Relaxed structures: C4H9NO2S

In C4H9NO2S, every S atom was replaced by Se or Te. Each began in the structure of C4H9NO2S, and the atoms and the lattice relaxed within its symmetry.

C4H9NO2S (P-1), relaxed in r2SCAN+D3(BJ)-ATM (our DFT code):
{"group": "P-1", "cell": {"a": 5.123, "b": 5.47, "c": 11.231, "alpha": 103.32, "beta": 91.63, "gamma": 107.33}, "sites": [["C", "2i", 0.1201, 0.6501, 0.6317], ["C", "2i", 0.1413, 0.4051, 0.6699], ["C", "2i", 0.1559, 0.2502, 0.8687], ["C", "2i", 0.2286, 0.4802, 0.8081], ["H", "2i", 0.0575, 0.7496, 0.3534], ["H", "2i", 0.1319, 0.6252, 0.8531], ["H", "2i", 0.2288, 0.0892, 0.8218], ["H", "2i", 0.2532, 0.3161, 0.963], ["H", "2i", 0.2861, 0.0257, 0.2346], ["H", "2i", 0.2909, 0.2754, 0.5063], ["H", "2i", 0.3402, 0.1147, 0.6104], ["H", "2i", 0.451, 0.5791, 0.8238], ["H", "2i", 0.4596, 0.5667, 0.3791], ["N", "2i", 0.343, 0.301, 0.5989], ["O", "2i", 0.1122, 0.3164, 0.3699], ["O", "2i", 0.339, 0.8048, 0.6101], ["S", "2i", 0.209, 0.8805, 0.1177]]}

C4H9NO2Se (P-1), relaxed in rVV10 (our DFT code):
{"group": "P-1", "cell": {"a": 5.203, "b": 5.526, "c": 11.492, "alpha": 103.29, "beta": 91.29, "gamma": 107.15}, "sites": [["C", "2i", 0.1132, 0.6457, 0.63], ["C", "2i", 0.1406, 0.4033, 0.6676], ["C", "2i", 0.1682, 0.2484, 0.862], ["C", "2i", 0.2319, 0.4769, 0.8027], ["H", "2i", 0.0552, 0.7514, 0.3535], ["H", "2i", 0.1355, 0.6204, 0.8486], ["H", "2i", 0.223, 0.0813, 0.8104], ["H", "2i", 0.2741, 0.308, 0.9524], ["H", "2i", 0.2862, 0.2762, 0.5042], ["H", "2i", 0.3176, 0.0189, 0.2368], ["H", "2i", 0.334, 0.1117, 0.6058], ["H", "2i", 0.4517, 0.577, 0.816], ["H", "2i", 0.4638, 0.5718, 0.3833], ["N", "2i", 0.3393, 0.2989, 0.5952], ["O", "2i", 0.1204, 0.3257, 0.3718], ["O", "2i", 0.3284, 0.8039, 0.6083], ["Se", "2i", 0.2184, 0.8811, 0.109]]}

C4H9NO2Se (P-1), relaxed in r2SCAN+D3(BJ)-ATM (our DFT code):
{"group": "P-1", "cell": {"a": 5.198, "b": 5.468, "c": 11.528, "alpha": 102.97, "beta": 91.42, "gamma": 107.1}, "sites": [["C", "2i", 0.1167, 0.6468, 0.6275], ["C", "2i", 0.142, 0.4025, 0.6648], ["C", "2i", 0.1692, 0.2489, 0.8583], ["C", "2i", 0.2341, 0.4774, 0.7984], ["H", "2i", 0.0529, 0.7518, 0.3558], ["H", "2i", 0.141, 0.6233, 0.8435], ["H", "2i", 0.2224, 0.0804, 0.8076], ["H", "2i", 0.2768, 0.3091, 0.9472], ["H", "2i", 0.2873, 0.2763, 0.5042], ["H", "2i", 0.3136, 0.0125, 0.2363], ["H", "2i", 0.3356, 0.1112, 0.6046], ["H", "2i", 0.4529, 0.5747, 0.8105], ["H", "2i", 0.4662, 0.5716, 0.3848], ["N", "2i", 0.3395, 0.2986, 0.594], ["O", "2i", 0.1131, 0.3214, 0.3733], ["O", "2i", 0.3312, 0.8025, 0.6057], ["Se", "2i", 0.2111, 0.875, 0.1117]]}

C4H9NO2Te (P-1), relaxed in rVV10 (our DFT code):
{"group": "P-1", "cell": {"a": 5.21, "b": 5.567, "c": 12.333, "alpha": 78.5, "beta": 89.42, "gamma": 72.01}, "sites": [["C", "2i", 0.0774, 0.9875, 0.3772], ["C", "2i", 0.1077, 0.2591, 0.3385], ["C", "2i", 0.2115, 0.2811, 0.2212], ["C", "2i", 0.2213, 0.5469, 0.1636], ["H", "2i", 0.0874, 0.5933, 0.6582], ["H", "2i", 0.0883, 0.2119, 0.1703], ["H", "2i", 0.2641, 0.2302, 0.4988], ["H", "2i", 0.2914, 0.4946, 0.4075], ["H", "2i", 0.3063, 0.6415, 0.2172], ["H", "2i", 0.3101, 0.2211, 0.7791], ["H", "2i", 0.3403, 0.5335, 0.0899], ["H", "2i", 0.4178, 0.144, 0.2285], ["H", "2i", 0.4964, 0.8084, 0.5958], ["N", "2i", 0.3051, 0.2968, 0.417], ["O", "2i", 0.1605, 0.0287, 0.6147], ["O", "2i", 0.2954, 0.8001, 0.3949], ["Te", "2i", 0.1736, 0.1817, 0.9038]]}

C4H9NO2Te (P-1), relaxed in r2SCAN+D3(BJ) (our DFT code):
{"group": "P-1", "cell": {"a": 5.226, "b": 5.478, "c": 12.332, "alpha": 78.49, "beta": 88.79, "gamma": 71.71}, "sites": [["C", "2i", 0.0781, 0.9851, 0.3803], ["C", "2i", 0.1046, 0.2606, 0.3429], ["C", "2i", 0.204, 0.2838, 0.2253], ["C", "2i", 0.2042, 0.5554, 0.1674], ["H", "2i", 0.085, 0.2092, 0.176], ["H", "2i", 0.0887, 0.5908, 0.6515], ["H", "2i", 0.2658, 0.2285, 0.4998], ["H", "2i", 0.2758, 0.657, 0.2215], ["H", "2i", 0.2926, 0.4944, 0.4098], ["H", "2i", 0.3314, 0.543, 0.0962], ["H", "2i", 0.3322, 0.2278, 0.7853], ["H", "2i", 0.4113, 0.1504, 0.2313], ["H", "2i", 0.4984, 0.188, 0.404], ["N", "2i", 0.3038, 0.2956, 0.4184], ["O", "2i", 0.1548, 0.0356, 0.6173], ["O", "2i", 0.2962, 0.7996, 0.4016], ["Te", "2i", 0.1831, 0.188, 0.9051]]}

C4H9NO2Te (P-1), relaxed in r2SCAN+D3(BJ)-ATM (our DFT code):
{"group": "P-1", "cell": {"a": 5.238, "b": 5.49, "c": 12.379, "alpha": 78.4, "beta": 89.08, "gamma": 71.83}, "sites": [["C", "2i", 0.0766, 0.9848, 0.3804], ["C", "2i", 0.1041, 0.2595, 0.3427], ["C", "2i", 0.2028, 0.2828, 0.2257], ["C", "2i", 0.2038, 0.5539, 0.168], ["H", "2i", 0.0834, 0.209, 0.1765], ["H", "2i", 0.0883, 0.5919, 0.6521], ["H", "2i", 0.2659, 0.2269, 0.4994], ["H", "2i", 0.2762, 0.6545, 0.2221], ["H", "2i", 0.2913, 0.493, 0.4098], ["H", "2i", 0.3299, 0.542, 0.0973], ["H", "2i", 0.331, 0.2267, 0.7854], ["H", "2i", 0.4091, 0.1493, 0.2319], ["H", "2i", 0.4973, 0.1882, 0.4041], ["N", "2i", 0.3032, 0.2945, 0.4183], ["O", "2i", 0.1562, 0.0347, 0.6168], ["O", "2i", 0.2936, 0.7992, 0.4016], ["Te", "2i", 0.1827, 0.1882, 0.9047]]}

C4H9NO2Se (P-1), held on the lattice of C4H9NO2S, relaxed in HSE06+D3 (VASP):
{"group": "P-1", "cell": {"a": 5.131, "b": 5.463, "c": 11.292, "alpha": 102.82, "beta": 91.56, "gamma": 107.29}, "sites": [["C", "2i", 0.1124, 0.644, 0.6301], ["C", "2i", 0.142, 0.4006, 0.6669], ["C", "2i", 0.1646, 0.247, 0.8641], ["C", "2i", 0.2367, 0.4747, 0.8028], ["H", "2i", 0.0563, 0.7536, 0.3535], ["H", "2i", 0.1468, 0.6238, 0.8487], ["H", "2i", 0.2186, 0.0777, 0.8141], ["H", "2i", 0.2703, 0.3062, 0.9557], ["H", "2i", 0.2848, 0.276, 0.5026], ["H", "2i", 0.3182, 0.0203, 0.2364], ["H", "2i", 0.3338, 0.1099, 0.6047], ["H", "2i", 0.4593, 0.5688, 0.8152], ["H", "2i", 0.4632, 0.5738, 0.3845], ["N", "2i", 0.3385, 0.2975, 0.5941], ["O", "2i", 0.1223, 0.3285, 0.3701], ["O", "2i", 0.3261, 0.8041, 0.6075], ["Se", "2i", 0.2204, 0.8745, 0.1097]]}

C4H9NO2Se (P-1), held on the lattice of C4H9NO2S, relaxed in rVV10 (our DFT code):
{"group": "P-1", "cell": {"a": 5.135, "b": 5.525, "c": 11.187, "alpha": 103.49, "beta": 91.77, "gamma": 107.5}, "sites": [["C", "2i", 0.1152, 0.6439, 0.6315], ["C", "2i", 0.1423, 0.4006, 0.6685], ["C", "2i", 0.1681, 0.2467, 0.8677], ["C", "2i", 0.2399, 0.4752, 0.8073], ["H", "2i", 0.0582, 0.7539, 0.3529], ["H", "2i", 0.1491, 0.6231, 0.8549], ["H", "2i", 0.2192, 0.0768, 0.8151], ["H", "2i", 0.2739, 0.3053, 0.9613], ["H", "2i", 0.2864, 0.2719, 0.5004], ["H", "2i", 0.3232, 0.0233, 0.2383], ["H", "2i", 0.3346, 0.1081, 0.605], ["H", "2i", 0.4585, 0.5747, 0.3828], ["H", "2i", 0.4643, 0.5707, 0.8203], ["N", "2i", 0.3405, 0.2952, 0.5941], ["O", "2i", 0.1195, 0.3234, 0.3656], ["O", "2i", 0.3311, 0.8001, 0.606], ["Se", "2i", 0.226, 0.8766, 0.107]]}

C4H9NO2Se (P-1), held on the lattice of C4H9NO2S, relaxed in r2SCAN+D3(BJ) (our DFT code):
{"group": "P-1", "cell": {"a": 5.114, "b": 5.461, "c": 11.191, "alpha": 103.4, "beta": 91.75, "gamma": 107.31}, "sites": [["C", "2i", 0.1177, 0.645, 0.6297], ["C", "2i", 0.1434, 0.4001, 0.6668], ["C", "2i", 0.1682, 0.2474, 0.8651], ["C", "2i", 0.2403, 0.4764, 0.8045], ["H", "2i", 0.0561, 0.7545, 0.3545], ["H", "2i", 0.1506, 0.626, 0.8513], ["H", "2i", 0.2183, 0.0762, 0.8128], ["H", "2i", 0.2757, 0.3061, 0.9576], ["H", "2i", 0.2886, 0.2719, 0.501], ["H", "2i", 0.3198, 0.0189, 0.2369], ["H", "2i", 0.3375, 0.1079, 0.6045], ["H", "2i", 0.4596, 0.574, 0.3838], ["H", "2i", 0.4639, 0.5707, 0.817], ["N", "2i", 0.3418, 0.2953, 0.5938], ["O", "2i", 0.1142, 0.3202, 0.3675], ["O", "2i", 0.3336, 0.7992, 0.6049], ["Se", "2i", 0.2203, 0.8714, 0.1083]]}

C4H9NO2Se (P-1), held on the lattice of C4H9NO2S, relaxed in r2SCAN+D3(BJ)-ATM (our DFT code):
{"group": "P-1", "cell": {"a": 5.126, "b": 5.469, "c": 11.235, "alpha": 103.34, "beta": 91.57, "gamma": 107.31}, "sites": [["C", "2i", 0.1175, 0.6442, 0.6296], ["C", "2i", 0.1434, 0.3997, 0.6666], ["C", "2i", 0.1688, 0.2469, 0.8644], ["C", "2i", 0.2401, 0.4755, 0.8037], ["H", "2i", 0.0556, 0.7547, 0.3542], ["H", "2i", 0.1503, 0.6246, 0.8505], ["H", "2i", 0.2201, 0.0762, 0.8127], ["H", "2i", 0.2754, 0.3064, 0.9565], ["H", "2i", 0.2881, 0.2722, 0.5013], ["H", "2i", 0.319, 0.018, 0.2366], ["H", "2i", 0.3362, 0.1073, 0.6041], ["H", "2i", 0.4606, 0.5753, 0.3844], ["H", "2i", 0.4632, 0.5695, 0.8157], ["N", "2i", 0.3412, 0.2948, 0.5935], ["O", "2i", 0.1147, 0.3223, 0.3684], ["O", "2i", 0.3332, 0.7993, 0.6056], ["Se", "2i", 0.2188, 0.8729, 0.1085]]}
